Relaxed structures: Sc4InN5

In Sc4InN5, every In atom was replaced by Al or Y. Each began in the structure of Sc4InN5, and the atoms and the lattice relaxed within its symmetry.

Sc4InN5 (C2/m), relaxed in PBE:
{"group": "C2/m", "cell": {"a": 10.649, "b": 3.226, "c": 7.874, "beta": 119.32}, "sites": [["In", "2a", 0, 0, 0], ["N", "2c", 0, 0, 0.5], ["N", "4i", 0.1049, 0.5, 0.8942], ["N", "4i", 0.2049, 0, 0.3085], ["Sc", "4i", 0.1007, 0.5, 0.4017], ["Sc", "4i", 0.1989, 0, 0.7985]]}

Sc4InN5 (C2/m), relaxed in r2SCAN+D3(BJ)-ATM:
{"group": "C2/m", "cell": {"a": 10.576, "b": 3.203, "c": 7.818, "beta": 119.33}, "sites": [["In", "2a", 0, 0, 0], ["N", "2c", 0, 0, 0.5], ["N", "4i", 0.1042, 0.5, 0.8951], ["N", "4i", 0.2043, 0, 0.3074], ["Sc", "4i", 0.1005, 0.5, 0.4013], ["Sc", "4i", 0.1992, 0, 0.7988]]}

Sc4AlN5 (C2/m), relaxed in PBE:
{"group": "C2/m", "cell": {"a": 10.388, "b": 3.136, "c": 7.682, "beta": 119.15}, "sites": [["Al", "2a", 0, 0, 0], ["N", "2c", 0, 0, 0.5], ["N", "4i", 0.0942, 0.5, 0.9064], ["N", "4i", 0.1966, 0, 0.2921], ["Sc", "4i", 0.0995, 0.5, 0.3958], ["Sc", "4i", 0.2009, 0, 0.8032]]}

Sc4AlN5 (C2/m), relaxed in r2SCAN+D3(BJ)-ATM:
{"group": "C2/m", "cell": {"a": 10.325, "b": 3.116, "c": 7.635, "beta": 119.21}, "sites": [["Al", "2a", 0, 0, 0], ["N", "2c", 0, 0, 0.5], ["N", "4i", 0.094, 0.5, 0.9065], ["N", "4i", 0.1962, 0, 0.2914], ["Sc", "4i", 0.0995, 0.5, 0.3957], ["Sc", "4i", 0.2009, 0, 0.8034]]}
